Relaxed structures: Ba3Mg3In2Ga

Biaxial strain was applied to Ba3Mg3In2Ga in the (11-20) plane. Positive strain is tensile. Indices refer to the conventional cell of the ordered crystal (P-62m). The atoms and the rest of the lattice relaxed, so that the only stress is the imposed one.

Ba3Mg3In2Ga (P-62m), unstable to distortion according to a learned potential, relaxed in r2SCAN:
{"group": "P-62m", "cell": {"a": 8.176, "c": 5.088}, "sites": [["Ba", "3f", 0, 0.4192, 0], ["Ga", "1a", 0, 0, 0], ["In", "2d", "1/3", "2/3", 0.5], ["Mg", "3g", 0, 0.773, 0.5]]}

Ba3Mg3In2Ga (P-62m), unstable to distortion according to a learned potential, relaxed in r2SCAN+SOC:
{"group": "P-62m", "cell": {"a": 8.167, "c": 5.09}, "sites": [["Ba", "3f", 0, 0.4194, 0], ["Ga", "1a", 0, 0, 0], ["In", "2d", "1/3", "2/3", 0.5], ["Mg", "3g", 0, 0.7728, 0.5]]}

Ba3Mg3In2Ga (P-62m), unstable to distortion according to a learned potential, relaxed in HSE06:
{"group": "P-62m", "cell": {"a": 8.174, "c": 5.123}, "sites": [["Ba", "3f", 0, 0.419, 0], ["Ga", "1a", 0, 0, 0], ["In", "2d", "1/3", "2/3", 0.5], ["Mg", "3g", 0, 0.7711, 0.5]]}

Ba3Mg3In2Ga (P-62m), unstable to distortion according to a learned potential, relaxed in HSE03:
{"group": "P-62m", "cell": {"a": 8.18, "c": 5.124}, "sites": [["Ba", "3f", 0, 0.4188, 0], ["Ga", "1a", 0, 0, 0], ["In", "2d", "1/3", "2/3", 0.5], ["Mg", "3g", 0, 0.7712, 0.5]]}

Ba3Mg3In2Ga (P-62m), +1% biaxial strain in the (11-20) plane, relaxed in r2SCAN:
{"group": "Amm2", "cell": {"a": 5.138, "b": 14.303, "c": 8.095}, "sites": [["Ba", "2a", 0, 0, 0.4204], ["Ba", "4d", 0, 0.2094, 0.791], ["Ga", "2a", 0, 0, 0.9975], ["In", "4e", 0.5, 0.1662, 0.4993], ["Mg", "2b", 0.5, 0, 0.7728], ["Mg", "4e", 0.5, 0.1137, 0.1143]]}

Ba3Mg3In2Ga (P-62m), +1% biaxial strain in the (11-20) plane, relaxed in PBEsol:
{"group": "Amm2", "cell": {"a": 5.093, "b": 14.01, "c": 7.934}, "sites": [["Ba", "2a", 0, 0, 0.4206], ["Ba", "4d", 0, 0.2097, 0.791], ["Ga", "2a", 0, 0, 0.9977], ["In", "4e", 0.5, 0.1665, 0.4999], ["Mg", "2b", 0.5, 0, 0.7699], ["Mg", "4e", 0.5, 0.115, 0.115]]}

Ba3Mg3In2Ga (P-62m), +1% biaxial strain in the (11-20) plane, relaxed in r2SCAN+SOC:
{"group": "Amm2", "cell": {"a": 5.141, "b": 14.288, "c": 8.087}, "sites": [["Ba", "2a", 0, 0, 0.4207], ["Ba", "4d", 0, 0.2095, 0.7908], ["Ga", "2a", 0, 0, 0.9975], ["In", "4e", 0.5, 0.1662, 0.4993], ["Mg", "2b", 0.5, 0, 0.7727], ["Mg", "4e", 0.5, 0.1138, 0.1144]]}

Ba3Mg3In2Ga (P-62m), +1% biaxial strain in the (11-20) plane, relaxed in HSE06:
{"group": "Amm2", "cell": {"a": 5.175, "b": 14.3, "c": 8.095}, "sites": [["Ba", "2a", 0, 0, 0.4204], ["Ba", "4d", 0, 0.2095, 0.7911], ["Ga", "2a", 0, 0, 0.9976], ["In", "4e", 0.5, 0.1663, 0.4996], ["Mg", "2b", 0.5, 0, 0.7708], ["Mg", "4e", 0.5, 0.1147, 0.1149]]}

Ba3Mg3In2Ga (P-62m), +1% biaxial strain in the (11-20) plane, relaxed in HSE03:
{"group": "Amm2", "cell": {"a": 5.176, "b": 14.309, "c": 8.101}, "sites": [["Ba", "2a", 0, 0, 0.4202], ["Ba", "4d", 0, 0.2094, 0.7912], ["Ga", "2a", 0, 0, 0.9976], ["In", "4e", 0.5, 0.1663, 0.4996], ["Mg", "2b", 0.5, 0, 0.771], ["Mg", "4e", 0.5, 0.1146, 0.1148]]}

Ba3Mg3In2Ga (P-62m), +2% biaxial strain in the (11-20) plane, relaxed in r2SCAN:
{"group": "Amm2", "cell": {"a": 5.189, "b": 14.444, "c": 8.02}, "sites": [["Ba", "2a", 0, 0, 0.4214], ["Ba", "4d", 0, 0.2093, 0.7917], ["Ga", "2a", 0, 0, 0.9948], ["In", "4e", 0.5, 0.1658, 0.499], ["Mg", "2b", 0.5, 0, 0.7726], ["Mg", "4e", 0.5, 0.114, 0.1149]]}

Ba3Mg3In2Ga (P-62m), +2% biaxial strain in the (11-20) plane, relaxed in PBEsol:
{"group": "Amm2", "cell": {"a": 5.143, "b": 14.149, "c": 7.863}, "sites": [["Ba", "2a", 0, 0, 0.4214], ["Ba", "4d", 0, 0.2098, 0.7919], ["Ga", "2a", 0, 0, 0.9951], ["In", "4e", 0.5, 0.1664, 0.5001], ["Mg", "2b", 0.5, 0, 0.7694], ["Mg", "4e", 0.5, 0.1153, 0.115]]}

Ba3Mg3In2Ga (P-62m), +2% biaxial strain in the (11-20) plane, relaxed in r2SCAN+SOC:
{"group": "Amm2", "cell": {"a": 5.192, "b": 14.429, "c": 8.013}, "sites": [["Ba", "2a", 0, 0, 0.4216], ["Ba", "4d", 0, 0.2094, 0.7916], ["Ga", "2a", 0, 0, 0.9948], ["In", "4e", 0.5, 0.1657, 0.499], ["Mg", "2b", 0.5, 0, 0.7724], ["Mg", "4e", 0.5, 0.114, 0.115]]}

Ba3Mg3In2Ga (P-62m), +2% biaxial strain in the (11-20) plane, relaxed in HSE06:
{"group": "Amm2", "cell": {"a": 5.226, "b": 14.442, "c": 8.023}, "sites": [["Ba", "2a", 0, 0, 0.4214], ["Ba", "4d", 0, 0.2095, 0.7919], ["Ga", "2a", 0, 0, 0.995], ["In", "4e", 0.5, 0.166, 0.4995], ["Mg", "2b", 0.5, 0, 0.7705], ["Mg", "4e", 0.5, 0.1149, 0.1152]]}

Ba3Mg3In2Ga (P-62m), +2% biaxial strain in the (11-20) plane, relaxed in HSE03:
{"group": "Amm2", "cell": {"a": 5.228, "b": 14.451, "c": 8.03}, "sites": [["Ba", "2a", 0, 0, 0.4212], ["Ba", "4d", 0, 0.2094, 0.792], ["Ga", "2a", 0, 0, 0.995], ["In", "4e", 0.5, 0.166, 0.4995], ["Mg", "2b", 0.5, 0, 0.7706], ["Mg", "4e", 0.5, 0.1148, 0.1151]]}

Ba3Mg3In2Ga (P-62m), +3% biaxial strain in the (11-20) plane, relaxed in r2SCAN:
{"group": "Amm2", "cell": {"a": 5.24, "b": 14.586, "c": 7.95}, "sites": [["Ba", "2a", 0, 0, 0.422], ["Ba", "4d", 0, 0.2094, 0.7926], ["Ga", "2a", 0, 0, 0.9919], ["In", "4e", 0.5, 0.1653, 0.4991], ["Mg", "2b", 0.5, 0, 0.7722], ["Mg", "4e", 0.5, 0.1142, 0.1153]]}

Ba3Mg3In2Ga (P-62m), +3% biaxial strain in the (11-20) plane, relaxed in PBEsol:
{"group": "Amm2", "cell": {"a": 5.194, "b": 14.287, "c": 7.794}, "sites": [["Ba", "2a", 0, 0, 0.422], ["Ba", "4d", 0, 0.2099, 0.7928], ["Ga", "2a", 0, 0, 0.9923], ["In", "4e", 0.5, 0.1663, 0.5006], ["Mg", "2b", 0.5, 0, 0.7688], ["Mg", "4e", 0.5, 0.1156, 0.115]]}

Ba3Mg3In2Ga (P-62m), +3% biaxial strain in the (11-20) plane, relaxed in r2SCAN+SOC:
{"group": "Amm2", "cell": {"a": 5.243, "b": 14.571, "c": 7.942}, "sites": [["Ba", "2a", 0, 0, 0.4223], ["Ba", "4d", 0, 0.2094, 0.7924], ["Ga", "2a", 0, 0, 0.9919], ["In", "4e", 0.5, 0.1652, 0.499], ["Mg", "2b", 0.5, 0, 0.772], ["Mg", "4e", 0.5, 0.1143, 0.1155]]}

Ba3Mg3In2Ga (P-62m), +3% biaxial strain in the (11-20) plane, relaxed in HSE06:
{"group": "Amm2", "cell": {"a": 5.277, "b": 14.583, "c": 7.952}, "sites": [["Ba", "2a", 0, 0, 0.4222], ["Ba", "4d", 0, 0.2097, 0.7928], ["Ga", "2a", 0, 0, 0.992], ["In", "4e", 0.5, 0.1657, 0.4997], ["Mg", "2b", 0.5, 0, 0.7701], ["Mg", "4e", 0.5, 0.1152, 0.1153]]}

Ba3Mg3In2Ga (P-62m), +3% biaxial strain in the (11-20) plane, relaxed in HSE03:
{"group": "Amm2", "cell": {"a": 5.279, "b": 14.592, "c": 7.96}, "sites": [["Ba", "2a", 0, 0, 0.4219], ["Ba", "4d", 0, 0.2095, 0.7929], ["Ga", "2a", 0, 0, 0.9921], ["In", "4e", 0.5, 0.1657, 0.4998], ["Mg", "2b", 0.5, 0, 0.7702], ["Mg", "4e", 0.5, 0.1151, 0.1152]]}

Ba3Mg3In2Ga (P-62m), +3% biaxial strain in the (11-20) plane, other dimensions held, relaxed in r2SCAN:
{"group": "Amm2", "cell": {"a": 5.24, "b": 14.586, "c": 8.176}, "sites": [["Ba", "2a", 0, 0, 0.4196], ["Ba", "4d", 0, 0.2086, 0.7918], ["Ga", "2a", 0, 0, 0.9961], ["In", "4e", 0.5, 0.1658, 0.4987], ["Mg", "2b", 0.5, 0, 0.7732], ["Mg", "4e", 0.5, 0.1137, 0.1149]]}

Ba3Mg3In2Ga (P-62m), +3% biaxial strain in the (11-20) plane, other dimensions held, relaxed in PBEsol:
{"group": "Amm2", "cell": {"a": 5.194, "b": 14.287, "c": 8.009}, "sites": [["Ba", "2a", 0, 0, 0.4199], ["Ba", "4d", 0, 0.209, 0.792], ["Ga", "2a", 0, 0, 0.9963], ["In", "4e", 0.5, 0.1663, 0.4998], ["Mg", "2b", 0.5, 0, 0.7698], ["Mg", "4e", 0.5, 0.1152, 0.1153]]}

Ba3Mg3In2Ga (P-62m), +3% biaxial strain in the (11-20) plane, other dimensions held, relaxed in r2SCAN+SOC:
{"group": "Amm2", "cell": {"a": 5.243, "b": 14.571, "c": 8.167}, "sites": [["Ba", "2a", 0, 0, 0.42], ["Ba", "4d", 0, 0.2087, 0.7917], ["Ga", "2a", 0, 0, 0.9961], ["In", "4e", 0.5, 0.1658, 0.4987], ["Mg", "2b", 0.5, 0, 0.773], ["Mg", "4e", 0.5, 0.1138, 0.1151]]}

Ba3Mg3In2Ga (P-62m), +3% biaxial strain in the (11-20) plane, other dimensions held, relaxed in HSE06:
{"group": "Amm2", "cell": {"a": 5.277, "b": 14.583, "c": 8.174}, "sites": [["Ba", "2a", 0, 0, 0.4199], ["Ba", "4d", 0, 0.2088, 0.792], ["Ga", "2a", 0, 0, 0.9962], ["In", "4e", 0.5, 0.166, 0.4991], ["Mg", "2b", 0.5, 0, 0.771], ["Mg", "4e", 0.5, 0.1147, 0.1154]]}

Ba3Mg3In2Ga (P-62m), +3% biaxial strain in the (11-20) plane, other dimensions held, relaxed in HSE03:
{"group": "Amm2", "cell": {"a": 5.279, "b": 14.592, "c": 8.18}, "sites": [["Ba", "2a", 0, 0, 0.4196], ["Ba", "4d", 0, 0.2087, 0.7921], ["Ga", "2a", 0, 0, 0.9962], ["In", "4e", 0.5, 0.166, 0.4992], ["Mg", "2b", 0.5, 0, 0.7712], ["Mg", "4e", 0.5, 0.1146, 0.1153]]}
